Relaxed structures: Si3C2

In Si3C2, one C atom in 16 (site 2 of 2) was replaced by B or N. All runs used one cell of 40 atoms, in which the atoms and the lattice relaxed.

Si3C2 (R-3m), relaxed in SCAN (VASP):
{"group": "R-3m", "cell": {"a": 3.161, "c": 40.738}, "sites": [["C", "6c", 0, 0, 0.228], ["C", "6c", 0, 0, 0.3778], ["Si", "6c", 0, 0, 0.0291], ["Si", "6c", 0, 0, 0.182], ["Si", "6c", 0, 0, 0.424]]}

B substituting for C (site 2 of 2) in Si3C2 (R-3m), 1 in 16, relaxed in PBE (VASP):
{"group": "R3m", "cell": {"a": 6.396, "c": 41.015}, "sites": [["B", "3a", 0, 0, 0.6239], ["C", "3a", 0, 0, 0.2282], ["C", "3a", 0, 0, 0.379], ["C", "3a", 0, 0, 0.7713], ["C", "9b", 0.001, 0.5005, 0.7722], ["C", "9b", 0.1669, 0.3337, 0.7108], ["C", "9b", 0.167, 0.334, 0.9558], ["C", "9b", 0.1676, 0.3351, 0.5608], ["Si", "3a", 0, 0, 0.0286], ["Si", "3a", 0, 0, 0.1824], ["Si", "3a", 0, 0, 0.4243], ["Si", "3a", 0, 0, 0.5765], ["Si", "3a", 0, 0, 0.817], ["Si", "3a", 0, 0, 0.9705], ["Si", "9b", 0.0009, 0.5004, 0.5766], ["Si", "9b", 0.0009, 0.5005, 0.8181], ["Si", "9b", 0.0048, 0.5024, 0.029], ["Si", "9b", 0.0049, 0.5025, 0.971], ["Si", "9b", 0.1669, 0.3338, 0.7567], ["Si", "9b", 0.1686, 0.3372, 0.5151]]}

B substituting for C (site 2 of 2) in Si3C2 (R-3m), 1 in 16, relaxed in SCAN (VASP):
{"group": "R3m", "cell": {"a": 6.373, "c": 40.695}, "sites": [["B", "3a", 0, 0, 0.1237], ["C", "3a", 0, 0, 0.2716], ["C", "3a", 0, 0, 0.728], ["C", "3a", 0, 0, 0.8791], ["C", "9b", 0.0009, 0.5005, 0.2724], ["C", "9b", 0.1669, 0.3338, 0.211], ["C", "9b", 0.167, 0.334, 0.4556], ["C", "9b", 0.1676, 0.3352, 0.0605], ["Si", "3a", 0, 0, 0.0762], ["Si", "3a", 0, 0, 0.3174], ["Si", "3a", 0, 0, 0.4704], ["Si", "3a", 0, 0, 0.5287], ["Si", "3a", 0, 0, 0.6822], ["Si", "3a", 0, 0, 0.9244], ["Si", "9b", 0.0009, 0.5004, 0.0763], ["Si", "9b", 0.0014, 0.5007, 0.3184], ["Si", "9b", 0.0046, 0.5023, 0.5291], ["Si", "9b", 0.0047, 0.5024, 0.471], ["Si", "9b", 0.1668, 0.3337, 0.257], ["Si", "9b", 0.1682, 0.3363, 0.0148]]}

N substituting for C (site 2 of 2) in Si3C2 (R-3m), 1 in 16, relaxed in PBE (VASP):
{"group": "R3m", "cell": {"a": 6.309, "c": 41.222}, "sites": [["C", "3a", 0, 0, 0.2282], ["C", "3a", 0, 0, 0.3772], ["C", "3a", 0, 0, 0.7718], ["C", "9b", 0.0001, 0.5, 0.3777], ["C", "9b", 0.0006, 0.5003, 0.2287], ["C", "9b", 0.0009, 0.5004, 0.6221], ["C", "9b", 0.1667, 0.3334, 0.1049], ["N", "3a", 0, 0, 0.6214], ["Si", "3a", 0, 0, 0.029], ["Si", "3a", 0, 0, 0.1823], ["Si", "3a", 0, 0, 0.4235], ["Si", "3a", 0, 0, 0.5757], ["Si", "3a", 0, 0, 0.8178], ["Si", "3a", 0, 0, 0.9712], ["Si", "9b", 0.0003, 0.5002, 0.4237], ["Si", "9b", 0.0015, 0.5008, 0.1827], ["Si", "9b", 0.0054, 0.5027, 0.9714], ["Si", "9b", 0.1668, 0.3337, 0.9095], ["Si", "9b", 0.1672, 0.3345, 0.1507], ["Si", "9b", 0.1677, 0.3354, 0.3625]]}

N substituting for C (site 2 of 2) in Si3C2 (R-3m), 1 in 16, relaxed in SCAN (VASP):
{"group": "R3m", "cell": {"a": 6.277, "c": 40.924}, "sites": [["C", "3a", 0, 0, 0.272], ["C", "3a", 0, 0, 0.7281], ["C", "3a", 0, 0, 0.8773], ["C", "9b", 0, 0.5, 0.8778], ["C", "9b", 0.0008, 0.5004, 0.7285], ["C", "9b", 0.001, 0.5005, 0.122], ["C", "9b", 0.1667, 0.3335, 0.6051], ["N", "3a", 0, 0, 0.1213], ["Si", "3a", 0, 0, 0.0756], ["Si", "3a", 0, 0, 0.3179], ["Si", "3a", 0, 0, 0.4711], ["Si", "3a", 0, 0, 0.5291], ["Si", "3a", 0, 0, 0.6823], ["Si", "3a", 0, 0, 0.9236], ["Si", "9b", 0.0003, 0.5001, 0.9239], ["Si", "9b", 0.0018, 0.5009, 0.6825], ["Si", "9b", 0.0057, 0.5028, 0.4713], ["Si", "9b", 0.1668, 0.3335, 0.4093], ["Si", "9b", 0.1668, 0.3336, 0.6509], ["Si", "9b", 0.1677, 0.3355, 0.8626]]}
